Relaxed structures: K2SiF6

One point defect at a time was put into K2SiF6: F vacancy; Si vacancy; K vacancy. The perfect cell has 36 atoms. Its lattice was held, and the atoms relaxed.

K2SiF6 (Fm-3m), relaxed in r2SCAN:
{"group": "Fm-3m", "cell": {"a": 8.036}, "sites": [["F", "24e", 0, 0, 0.211], ["K", "8c", 0.25, 0.25, 0.25], ["Si", "4a", 0, 0, 0]]}

A neutral F vacancy in K2SiF6 (Fm-3m), 36-atom cell, spin-polarized, relaxed in r2SCAN:
{"group": "P4mm", "cell": {"a": 8.036, "c": 8.036}, "sites": [["F", "1a", 0, 0, 0.2085], ["F", "1a", 0, 0, 0.7865], ["F", "1b", 0.5, 0.5, 0.7959], ["F", "2c", 0, 0.5, 0.2882], ["F", "2c", 0, 0.5, 0.7098], ["F", "4e", 0, 0.2109, 0.9977], ["F", "4e", 0, 0.2891, 0.4991], ["F", "4f", 0.2113, 0.5, 0.4988], ["F", "4f", 0.2856, 0.5, 0.0055], ["K", "4d", 0.2473, 0.2473, 0.2484], ["K", "4d", 0.2513, 0.2513, 0.7514], ["Si", "1a", 0, 0, 0.997], ["Si", "1b", 0.5, 0.5, 0.0072], ["Si", "2c", 0, 0.5, 0.499]]}

A neutral F vacancy in K2SiF6 (Fm-3m), 36-atom cell, spin-polarized, relaxed in PBE:
{"group": "P4mm", "cell": {"a": 8.283, "c": 8.283}, "sites": [["F", "1a", 0, 0, 0.2041], ["F", "1a", 0, 0, 0.7894], ["F", "1b", 0.5, 0.5, 0.801], ["F", "2c", 0, 0.5, 0.2916], ["F", "2c", 0, 0.5, 0.7057], ["F", "4e", 0, 0.2071, 0.9968], ["F", "4e", 0, 0.2928, 0.4987], ["F", "4f", 0.2076, 0.5, 0.4986], ["F", "4f", 0.2888, 0.5, 0.008], ["K", "4d", 0.247, 0.247, 0.2476], ["K", "4d", 0.251, 0.251, 0.7507], ["Si", "1a", 0, 0, 0.9963], ["Si", "1b", 0.5, 0.5, 0.0082], ["Si", "2c", 0, 0.5, 0.4985]]}

A neutral K vacancy in K2SiF6 (Fm-3m), 36-atom cell, spin-polarized, relaxed in r2SCAN:
{"group": "P-43m", "cell": {"a": 8.036}, "sites": [["F", "12i", 0.0434, 0.2562, 0.7438], ["F", "12i", 0.2542, 0.2542, 0.5354], ["K", "1b", 0.5, 0.5, 0.5], ["K", "3c", 0, 0.5, 0.5], ["K", "3d", 0, 0, 0.5], ["Si", "4e", 0.2523, 0.2523, 0.7477]]}

A neutral K vacancy in K2SiF6 (Fm-3m), 36-atom cell, spin-polarized, relaxed in PBE:
{"group": "P-43m", "cell": {"a": 8.283}, "sites": [["F", "12i", 0.0486, 0.2575, 0.7425], ["F", "12i", 0.2555, 0.2555, 0.5378], ["K", "1b", 0.5, 0.5, 0.5], ["K", "3c", 0, 0.5, 0.5], ["K", "3d", 0, 0, 0.5], ["Si", "4e", 0.2538, 0.2538, 0.7462]]}
